Relaxed structures: TaNbAl6

In TaNbAl6, one Al atom in 18 (next to 8 Al, 1 Nb and 3 Ta) was replaced by Zn, Ge or Hg. All runs used one cell of 24 atoms, in which the atoms and the lattice relaxed.

Zn substituting for Al (next to 8 Al, 1 Nb and 3 Ta) in TaNbAl6 (C2/m), 1 in 18, relaxed in PBEsol (GPAW):
24
Lattice="-4.6919 -5.7284 -0.0227 -4.6919 5.7284 -0.0227 3.1374 0 -6.9598" pbc="T T T"
Nb -6.235 0 -6.981
Al -4.293 -1.925 -6.12
Al 0.405 0 -6.099
Al -4.293 1.925 -6.12
Al -2.34 -3.816 -5.254
Al -2.34 3.816 -5.254
Al -2.323 0 -5.22
Al -5.065 0 -4.384
Al -0.399 -1.884 -4.335
Al -0.399 1.884 -4.335
Ta -3.141 -1.932 -3.506
Ta -7.793 0 -3.534
Ta -3.141 1.932 -3.506
Al -5.863 -1.904 -2.648
Zn -1.17 0 -2.624
Al -5.863 1.904 -2.648
Al -3.934 -3.839 -1.764
Al -3.868 0 -1.76
Al -3.934 3.839 -1.764
Al -1.946 -1.889 -0.91
Al -6.644 0 -0.898
Al -1.946 1.889 -0.91
Nb -4.691 -1.904 -0.027
Nb -4.691 1.904 -0.027

Ge substituting for Al (next to 8 Al, 1 Nb and 3 Ta) in TaNbAl6 (C2/m), 1 in 18, relaxed in PBEsol (GPAW):
24
Lattice="-4.6676 -5.7471 -0.0017 -4.6676 5.7471 -0.0017 3.1525 0 -6.9906" pbc="T T T"
Nb -1.514 -1.918 -6.99
Nb -1.514 1.918 -6.99
Al -4.245 -1.916 -6.11
Al 0.426 0 -6.111
Al -4.245 1.916 -6.11
Al -2.341 0 -5.291
Al -2.307 -3.838 -5.245
Al -2.307 3.838 -5.245
Al -0.36 -1.92 -4.375
Al -5.035 0 -4.369
Al -0.36 1.92 -4.375
Ta -3.078 -1.897 -3.493
Ta 1.554 0 -3.482
Ta -3.078 1.897 -3.493
Al -5.817 -1.923 -2.634
Ge -1.154 0 -2.628
Al -5.817 1.923 -2.634
Al -3.831 -3.804 -1.728
Al -3.932 0 -1.744
Al -3.831 3.804 -1.728
Al -1.937 -1.917 -0.867
Al -6.615 0 -0.884
Al -1.937 1.917 -0.867
Nb -0.008 0 -0.028

Hg substituting for Al (next to 8 Al, 1 Nb and 3 Ta) in TaNbAl6 (C2/m), 1 in 18, relaxed in PBEsol (GPAW):
24
Lattice="-4.7237 -5.7555 -0.0258 -4.7237 5.7555 -0.0258 3.1543 0 -6.9951" pbc="T T T"
Nb -6.266 0 -6.987
Al -4.327 -1.911 -6.148
Al 0.403 0 -6.133
Al -4.327 1.911 -6.148
Al -2.357 -3.832 -5.284
Al -2.371 0 -5.275
Al -2.357 3.832 -5.284
Al -0.388 -1.925 -4.401
Al -5.103 0 -4.397
Al -0.388 1.925 -4.401
Ta -7.811 0 -3.569
Ta -3.189 -1.966 -3.536
Ta -3.189 1.966 -3.536
Al -5.902 -1.929 -2.672
Al -5.902 1.929 -2.672
Hg -1.177 0 -2.636
Al -3.93 -3.851 -1.759
Al -3.942 0 -1.779
Al -3.93 3.851 -1.759
Al -1.977 -1.934 -0.877
Al -6.688 0 -0.921
Al -1.977 1.934 -0.877
Nb -4.724 -1.914 -0.031
Nb -4.724 1.914 -0.031
